Relaxed structures: Al6P5N

One point defect at a time was put into Al6P5N: P vacancy (site 1 of 2); P vacancy (site 2 of 2); Al vacancy (site 3 of 3). The perfect cell has 36 atoms. Its lattice was held, and the atoms relaxed.

Al6P5N (P31m), relaxed in r2SCAN (VASP):
{"group": "P31m", "cell": {"a": 6.454, "c": 6.098}, "sites": [["Al", "1a", 0, 0, 0.9374], ["Al", "2b", "1/3", "2/3", 0.0068], ["Al", "3c", 0, 0.7141, 0.5124], ["N", "1a", 0, 0, 0.6195], ["P", "2b", "1/3", "2/3", 0.6204], ["P", "3c", 0, 0.6838, 0.1238]]}

A neutral P vacancy (site 1 of 2) in Al6P5N (P31m), 36-atom cell, relaxed in r2SCAN (VASP):
35
Lattice="-3.2268 -5.589 6.0983 -6.4536 0 -6.0983 3.2268 -5.589 -6.0983" pbc="T T T"
N -4.313 -7.47 -9.901
P -1.108 -5.562 -9.899
P -4.263 -3.74 -9.899
P 1.172 -5.617 -6.858
P -5.451 -1.793 -6.858
P -2.344 -7.489 -6.841
P -5.314 -5.775 -6.841
P -2.103 -3.642 -6.817
Al -1.079 -5.61 -6.147
Al -4.319 -3.739 -6.147
Al -4.407 -7.634 -5.635
P -1.1 -9.31 -3.773
P -7.513 -5.608 -3.773
P -1.07 -5.594 -3.788
P -4.31 -3.724 -3.788
N -1.076 -1.864 -3.785
N -4.298 -7.444 -3.695
Al -5.223 -9.047 -3.067
Al -2.454 -7.428 -3.076
Al 1.229 -5.863 -3.127
Al -5.206 -5.839 -3.076
Al -2.001 -3.465 -3.143
Al -5.692 -1.867 -3.127
P -2.097 -3.633 -0.761
P -2.179 -7.524 -0.717
P -5.427 -5.649 -0.717
Al -0.715 -9.329 -0.077
Al -1.069 -5.599 -0.055
Al -7.722 -5.284 -0.077
Al -4.314 -3.725 -0.055
Al -1.061 -1.837 0.33
Al -4.301 -7.449 0.374
Al -2.019 -3.497 2.786
Al -2.459 -7.474 2.97
Al -5.243 -5.866 2.97

A neutral P vacancy (site 1 of 2) in Al6P5N (P31m), 36-atom cell, relaxed in PBEsol (VASP):
35
Lattice="-3.2266 -5.5887 6.0919 -6.4533 0 -6.0919 3.2266 -5.5887 -6.0919" pbc="T T T"
N -4.312 -7.469 -9.886
P -1.108 -5.558 -9.894
P -4.26 -3.739 -9.894
P 1.18 -5.605 -6.85
P -5.444 -1.78 -6.85
P -2.356 -7.491 -6.832
P -5.31 -5.786 -6.832
P -2.103 -3.642 -6.801
Al -1.077 -5.616 -6.143
Al -4.325 -3.74 -6.143
Al -4.423 -7.661 -5.632
P -1.104 -9.311 -3.76
P -7.511 -5.611 -3.76
P -1.069 -5.596 -3.779
P -4.312 -3.724 -3.779
N -1.077 -1.865 -3.778
N -4.301 -7.45 -3.693
Al -5.223 -9.046 -3.053
Al -2.459 -7.426 -3.075
Al 1.232 -5.862 -3.126
Al -5.201 -5.843 -3.075
Al -2 -3.464 -3.146
Al -5.692 -1.864 -3.126
P -2.091 -3.622 -0.762
P -2.18 -7.532 -0.713
P -5.433 -5.654 -0.713
Al -0.685 -9.323 -0.092
Al -1.072 -5.596 -0.059
Al -7.731 -5.255 -0.092
Al -4.311 -3.726 -0.059
Al -1.056 -1.829 0.337
Al -4.299 -7.447 0.379
Al -2.018 -3.496 2.786
Al -2.462 -7.478 2.966
Al -5.245 -5.871 2.966

A neutral P vacancy (site 2 of 2) in Al6P5N (P31m), 36-atom cell, spin-polarized, relaxed in r2SCAN (VASP):
{"group": "R3", "cell": {"a": 11.178, "c": 18.295}, "sites": [["Al", "3a", 0, 0, 0.2489], ["Al", "3a", 0, 0, 0.5505], ["Al", "3a", 0, 0, 0.8873], ["Al", "9b", 0.0016, 0.3337, 0.2184], ["Al", "9b", 0.0025, 0.669, 0.5749], ["Al", "9b", 0.1893, 0.7625, 0.0452], ["Al", "9b", 0.1894, 0.7594, 0.384], ["Al", "9b", 0.193, 0.7617, 0.7217], ["N", "9b", 0.0038, 0.6702, 0.6815], ["P", "3a", 0, 0, 0.0162], ["P", "3a", 0, 0, 0.6794], ["P", "9b", 0.003, 0.3347, 0.3478], ["P", "9b", 0.2107, 0.7703, 0.1758], ["P", "9b", 0.2127, 0.7727, 0.5131], ["P", "9b", 0.2156, 0.7678, 0.8538]]}

A neutral P vacancy (site 2 of 2) in Al6P5N (P31m), 36-atom cell, spin-polarized, relaxed in PBEsol (VASP):
{"group": "R3", "cell": {"a": 11.177, "c": 18.276}, "sites": [["Al", "3a", 0, 0, 0.2513], ["Al", "3a", 0, 0, 0.5503], ["Al", "3a", 0, 0, 0.8874], ["Al", "9b", 0.0001, 0.6638, 0.2418], ["Al", "9b", 0.0021, 0.3338, 0.2181], ["Al", "9b", 0.1891, 0.7592, 0.3838], ["Al", "9b", 0.1904, 0.7615, 0.044], ["Al", "9b", 0.1923, 0.7608, 0.7222], ["N", "9b", 0.0037, 0.67, 0.6816], ["P", "3a", 0, 0, 0.0166], ["P", "3a", 0, 0, 0.6796], ["P", "9b", 0.0031, 0.3351, 0.3481], ["P", "9b", 0.21, 0.7697, 0.175], ["P", "9b", 0.2127, 0.7727, 0.5128], ["P", "9b", 0.2158, 0.7667, 0.8545]]}

A neutral Al vacancy (site 3 of 3) in Al6P5N (P31m), 36-atom cell, relaxed in r2SCAN (VASP) (doubtful: the result may have an error that comes from the set-up or the analysis):
35
Lattice="-3.2268 -5.589 6.0983 -6.4536 0 -6.0983 3.2268 -5.589 -6.0983" pbc="T T T"
N -4.362 -7.44 -9.983
P -1.126 -5.566 -9.85
P -4.283 -3.716 -9.933
P -4.979 -5.762 -6.984
P -5.191 -9.087 -6.925
P 1.011 -5.727 -6.878
P -5.463 -1.807 -6.879
P -3.239 -7.232 -6.825
P -2.104 -3.61 -6.819
Al -1.268 -5.665 -6.147
Al -4.283 -3.668 -6.085
P -1.082 -9.295 -3.757
P -7.482 -5.596 -3.804
P -1.115 -5.607 -3.808
N -1.069 -1.861 -3.786
P -4.362 -3.663 -3.699
N -4.316 -7.431 -3.494
Al 1.208 -5.819 -3.254
Al -2.01 -3.468 -3.172
Al -5.216 -8.979 -3.111
Al -2.532 -7.427 -3.119
Al -5.193 -5.879 -3.104
Al -5.816 -1.789 -3.084
P -2.188 -7.476 -0.757
P -1.892 -3.768 -0.79
P -5.345 -5.655 -0.729
Al -1.002 -9.332 -0.081
Al -0.798 -5.787 -0.026
Al -7.545 -5.491 -0.005
Al -4.015 -4.036 0.098
Al -1.075 -1.865 0.307
Al -4.246 -7.451 0.376
Al -2.434 -7.452 2.939
Al -1.98 -3.469 2.916
Al -5.265 -5.872 2.95

A neutral Al vacancy (site 3 of 3) in Al6P5N (P31m), 36-atom cell, relaxed in PBEsol (VASP) (doubtful: the result may have an error that comes from the set-up or the analysis):
35
Lattice="-3.2266 -5.5887 6.0919 -6.4533 0 -6.0919 3.2266 -5.5887 -6.0919" pbc="T T T"
N -4.346 -7.446 -9.975
P -4.268 -3.72 -9.906
P -1.128 -5.588 -9.824
P -5.085 -9.055 -6.928
P -4.988 -5.849 -6.937
P 1.074 -5.675 -6.87
P -5.473 -1.854 -6.885
P -3.179 -7.4 -6.8
P -2.092 -3.627 -6.815
Al -1.199 -5.657 -6.113
Al -4.284 -3.728 -6.093
P -7.485 -5.59 -3.8
P -1.097 -5.605 -3.765
N -1.066 -1.857 -3.777
P -1.091 -9.287 -3.745
P -4.351 -3.69 -3.711
N -4.306 -7.44 -3.52
Al 1.235 -5.835 -3.225
Al -2.011 -3.454 -3.156
Al -5.204 -8.989 -3.113
Al -2.524 -7.437 -3.101
Al -5.194 -5.889 -3.109
Al -5.801 -1.838 -3.086
P -2.043 -3.71 -0.776
P -2.189 -7.463 -0.745
P -5.336 -5.669 -0.727
Al -0.941 -9.281 -0.069
Al -0.865 -5.71 -0.044
Al -7.537 -5.544 -0.012
Al -4.285 -3.761 0.017
Al -1.086 -1.866 0.299
Al -4.238 -7.443 0.389
Al -2.433 -7.45 2.921
Al -5.252 -5.861 2.939
Al -1.982 -3.468 2.882
